Relaxed structures: TaNbCo2Al4

In TaNbCo2Al4, every Al atom was replaced by Si or Ag. Each began in the structure of TaNbCo2Al4, and the atoms and the lattice relaxed within its symmetry.

TaNbCo2Al4 (P-4m2), unstable to distortion according to a learned potential, relaxed in PBEsol (our DFT code):
{"group": "P-4m2", "cell": {"a": 3.825, "c": 7.853}, "sites": [["Al", "1b", 0.5, 0.5, 0], ["Al", "1d", 0, 0, 0.5], ["Al", "2g", 0, 0.5, 0.244], ["Co", "2g", 0, 0.5, 0.7115], ["Nb", "1a", 0, 0, 0], ["Ta", "1c", 0.5, 0.5, 0.5]]}

TaNbCo2Al4 (P-4m2), unstable to distortion according to a learned potential, relaxed in AM05 (VASP):
{"group": "P-4m2", "cell": {"a": 3.821, "c": 7.828}, "sites": [["Al", "1b", 0.5, 0.5, 0], ["Al", "1d", 0, 0, 0.5], ["Al", "2g", 0, 0.5, 0.2449], ["Co", "2g", 0, 0.5, 0.7157], ["Nb", "1a", 0, 0, 0], ["Ta", "1c", 0.5, 0.5, 0.5]]}

TaNbCo2Al4 (P-4m2), unstable to distortion according to a learned potential, relaxed in OFR2 (VASP):
{"group": "P-4m2", "cell": {"a": 3.821, "c": 7.848}, "sites": [["Al", "1b", 0.5, 0.5, 0], ["Al", "1d", 0, 0, 0.5], ["Al", "2g", 0, 0.5, 0.2441], ["Co", "2g", 0, 0.5, 0.7121], ["Nb", "1a", 0, 0, 0], ["Ta", "1c", 0.5, 0.5, 0.5]]}

TaNbCo2Si4 (P-4m2), unstable to distortion according to a learned potential, relaxed in PBEsol (our DFT code):
{"group": "P-4m2", "cell": {"a": 3.57, "c": 8.21}, "sites": [["Co", "2g", 0, 0.5, 0.7344], ["Nb", "1a", 0, 0, 0], ["Si", "1b", 0.5, 0.5, 0], ["Si", "1d", 0, 0, 0.5], ["Si", "2g", 0, 0.5, 0.2511], ["Ta", "1c", 0.5, 0.5, 0.5]]}

TaNbCo2Si4 (P-4m2), unstable to distortion according to a learned potential, relaxed in AM05 (VASP):
{"group": "P-4m2", "cell": {"a": 3.563, "c": 8.183}, "sites": [["Co", "2g", 0, 0.5, 0.736], ["Nb", "1a", 0, 0, 0], ["Si", "1b", 0.5, 0.5, 0], ["Si", "1d", 0, 0, 0.5], ["Si", "2g", 0, 0.5, 0.2509], ["Ta", "1c", 0.5, 0.5, 0.5]]}

TaNbCo2Si4 (P-4m2), unstable to distortion according to a learned potential, relaxed in OFR2 (VASP):
{"group": "P-4m2", "cell": {"a": 3.572, "c": 8.204}, "sites": [["Co", "2g", 0, 0.5, 0.7326], ["Nb", "1a", 0, 0, 0], ["Si", "1b", 0.5, 0.5, 0], ["Si", "1d", 0, 0, 0.5], ["Si", "2g", 0, 0.5, 0.2512], ["Ta", "1c", 0.5, 0.5, 0.5]]}

TaNbCo2Ag4 (P-4m2), unstable to distortion according to a learned potential, relaxed in PBEsol (our DFT code):
{"group": "P-4m2", "cell": {"a": 3.954, "c": 7.64}, "sites": [["Ag", "1b", 0.5, 0.5, 0], ["Ag", "1d", 0, 0, 0.5], ["Ag", "2g", 0, 0.5, 0.2505], ["Co", "2g", 0, 0.5, 0.7463], ["Nb", "1a", 0, 0, 0], ["Ta", "1c", 0.5, 0.5, 0.5]]}

TaNbCo2Ag4 (P-4m2), unstable to distortion according to a learned potential, relaxed in AM05 (VASP):
{"group": "P-4m2", "cell": {"a": 3.944, "c": 7.635}, "sites": [["Ag", "1b", 0.5, 0.5, 0], ["Ag", "1d", 0, 0, 0.5], ["Ag", "2g", 0, 0.5, 0.2505], ["Co", "2g", 0, 0.5, 0.7467], ["Nb", "1a", 0, 0, 0], ["Ta", "1c", 0.5, 0.5, 0.5]]}

TaNbCo2Ag4 (P-4m2), unstable to distortion according to a learned potential, relaxed in OFR2 (VASP):
{"group": "P-4m2", "cell": {"a": 3.966, "c": 7.606}, "sites": [["Ag", "1b", 0.5, 0.5, 0], ["Ag", "1d", 0, 0, 0.5], ["Ag", "2g", 0, 0.5, 0.2505], ["Co", "2g", 0, 0.5, 0.7466], ["Nb", "1a", 0, 0, 0], ["Ta", "1c", 0.5, 0.5, 0.5]]}

TaNbCo2Si4 (P-4m2), held on the lattice of TaNbCo2Al4, relaxed in r2SCAN (our DFT code):
{"group": "P-4m2", "cell": {"a": 3.837, "c": 7.882}, "sites": [["Co", "2g", 0, 0.5, 0.7123], ["Nb", "1a", 0, 0, 0], ["Si", "1b", 0.5, 0.5, 0], ["Si", "1d", 0, 0, 0.5], ["Si", "2g", 0, 0.5, 0.2506], ["Ta", "1c", 0.5, 0.5, 0.5]]}

TaNbCo2Si4 (P-4m2), held on the lattice of TaNbCo2Al4, relaxed in PBEsol (our DFT code):
{"group": "P-4m2", "cell": {"a": 3.825, "c": 7.853}, "sites": [["Co", "2g", 0, 0.5, 0.7153], ["Nb", "1a", 0, 0, 0], ["Si", "1b", 0.5, 0.5, 0], ["Si", "1d", 0, 0, 0.5], ["Si", "2g", 0, 0.5, 0.25], ["Ta", "1c", 0.5, 0.5, 0.5]]}

TaNbCo2Si4 (P-4m2), held on the lattice of TaNbCo2Al4, relaxed in AM05 (VASP):
{"group": "P-4m2", "cell": {"a": 3.82, "c": 7.827}, "sites": [["Co", "2g", 0, 0.5, 0.7172], ["Nb", "1a", 0, 0, 0], ["Si", "1b", 0.5, 0.5, 0], ["Si", "1d", 0, 0, 0.5], ["Si", "2g", 0, 0.5, 0.25], ["Ta", "1c", 0.5, 0.5, 0.5]]}

TaNbCo2Si4 (P-4m2), held on the lattice of TaNbCo2Al4, relaxed in OFR2 (VASP):
{"group": "P-4m2", "cell": {"a": 3.821, "c": 7.848}, "sites": [["Co", "2g", 0, 0.5, 0.7136], ["Nb", "1a", 0, 0, 0], ["Si", "1b", 0.5, 0.5, 0], ["Si", "1d", 0, 0, 0.5], ["Si", "2g", 0, 0.5, 0.2498], ["Ta", "1c", 0.5, 0.5, 0.5]]}
